Magnetic moments of MgYV2O6 (P21)

The starting structure is that of CaNdMn2O6 (Pmc21), with Mn replaced by V, Ca replaced by Mg, and Nd replaced by Y.

Method
VASP relaxed the atoms and the lattice in PBE+U, with PBE PAW potentials (O, Mg, V_pv, Y_sv), a 520 eV cutoff, Gaussian smearing of 0.05 eV, U = 3.25 eV on V d and 3×4×4 k-points along the computed cell's own vectors. r2SCAN was run once at that geometry, with no U, from the same starting spins. The spins are collinear and spin–orbit coupling is left out, so no moment has an orbital part. An atom's moment is the part within a sphere round it, so the atoms' moments needn't add up to the cell's. In a test, such moments on V to Ni lay typically 0.2 to 0.4 μB from measured ordered moments. In a test, a search of spin orders like the one below ended with antiparallel spins for three in four known antiferromagnets, and with parallel ones for seven in eight ferromagnets.

Computing times, on virtual CPUs of a shared Intel Xeon server
Method | k-points | Work | Runs | Total CPU time
PBE+U (VASP) | 3×4×4 | 1 cell of 20 atoms, relaxed | 24 | 10 h
r2SCAN (VASP) | 3×4×4 | 1 cell of 20 atoms, fixed geometry | 1 | 54 min
A total includes any relaxation, mostly from another method's geometry, and further runs for band edges, spin states, other properties or references, whose cells and meshes can differ.

The PBE+U formation energy is against the pure elements, each relaxed by the same method but with no U on V. It includes the fitted corrections of Wang et al. (2021) that the Materials Project uses: −0.687 eV for each O and −1.700 eV for each V. In a test on known compounds, such values lay typically 0.05 eV per atom from measured enthalpies, and over 0.18 in one case of ten. It doesn't show whether the crystal is stable against other compounds.

Structure
The crystal is monoclinic, P21 (No. 4), with a = 5.255 Å, b = 5.463 Å, c = 7.613 Å, β = 90.2°. These and the sites are of the conventional cell, and the computed one has 20 atoms.

Element | Site | Position | Spin moment in PBE+U (μB) | Spin moment in r2SCAN (μB)
O | 2a | 0.9603, 0.3101, 0.1938 | −0.03 | −0.03
O | 2a | 0.4149, 0.1703, 0.3088 | −0.02 | −0.02
O | 2a | 0.4357, 0.1591, 0.6940 | −0.05 | −0.06
O | 2a | 0.0513, 0.7967, 0.1900 | −0.02 | −0.02
O | 2a | 0.6393, 0.9621, 0.0006 | 0.00 | 0.01
O | 2a | 0.1330, 0.5787, 0.4979 | −0.01 | 0.00
Mg | 2a | 0.2351, 0.9621, 0.4991 | 0.00 | 0.00
V | 2a | 0.7428, 0.0048, 0.2614 | 1.86 | 1.71
V | 2a | 0.2564, 0.5048, 0.2603 | 1.10 | 1.20
Y | 2a | 0.2304, 0.0651, 0.0018 | 0.00 | 0.01

Results
Net spin moment of the 20-atom cell: PBE+U gives 6.00 μB, r2SCAN gives 6.00 μB
Formation energy: PBE+U gives −2.998 eV/atom
Volume: PBE+U gives 10.93 Å³ per atom

In PBE+U the state given has parallel spins, and a gap at the computed k-points. Its spins started with sizes of 3 μB on V. The crystal was first relaxed from a start with parallel spins, and two other patterns of signs were then tried at that geometry. The first state was taken further. The nearest other had antiparallel spins that cancel, and lay 4 meV per atom of V above it. So small a difference leaves the true order open. While the symmetry was kept, the lowest of these states had partly filled d levels and no gap. So it was relaxed again with no symmetry, which lets the d orbitals fill otherwise. That lowered it by 23 meV per atom, and gave the structure and values here. The orders weren't compared again. Any distortions of under 0.02 Å were then averaged out. The crystal started in the space group Pmc21 and ended in P21. That change may belong to this one state at 0 K, and need not be seen in a sample.